Relaxed structures: ScNbCo2

Films of ScNbCo2 with (110) faces were cut to different thicknesses. Each has the bulk's composition, and bare surfaces. The in-plane lattice was held at the bulk's, and all atoms relaxed.

The (110) surface of ScNbCo2 (P4/mmm), 4.3 Å film, spin-polarized, relaxed in PBEsol (VASP):
8
Lattice="6.2737 0 0 0 4.2863 0 0 0 15.1434" pbc="T T F"
Sc 0 2.143 6.392
Nb 3.137 2.143 6.476
Co 1.738 0 6.803
Co 4.535 0 6.803
Co 1.738 2.143 8.341
Co 4.535 2.143 8.341
Nb 3.137 0 8.668
Sc 0 0 8.751

The (110) surface of ScNbCo2 (P4/mmm), 6.4 Å film, spin-polarized, relaxed in PBEsol (VASP):
12
Lattice="6.2737 0 0 0 4.2863 0 0 0 17.2868" pbc="T T F"
Sc 0 2.143 6.307
Nb 3.137 2.143 6.5
Co 1.718 0 6.72
Co 4.556 0 6.72
Sc 0 0 8.643
Nb 3.137 0 8.643
Co 1.775 2.143 8.643
Co 4.498 2.143 8.643
Co 1.718 0 10.567
Co 4.556 0 10.567
Nb 3.137 2.143 10.786
Sc 0 2.143 10.979

The (110) surface of ScNbCo2 (P4/mmm), 8.6 Å film, spin-polarized, relaxed in PBEsol (VASP):
16
Lattice="6.2737 0 0 0 4.2863 0 0 0 19.4301" pbc="T T F"
Sc 0 2.143 6.318
Nb 3.137 2.143 6.503
Co 1.74 0 6.738
Co 4.533 0 6.738
Co 1.75 2.143 8.538
Co 4.524 2.143 8.538
Sc 0 0 8.614
Nb 3.137 0 8.66
Sc 0 2.143 10.817
Nb 3.137 2.143 10.77
Co 1.75 0 10.892
Co 4.524 0 10.892
Co 1.74 2.143 12.693
Co 4.533 2.143 12.693
Nb 3.137 0 12.927
Sc 0 0 13.112
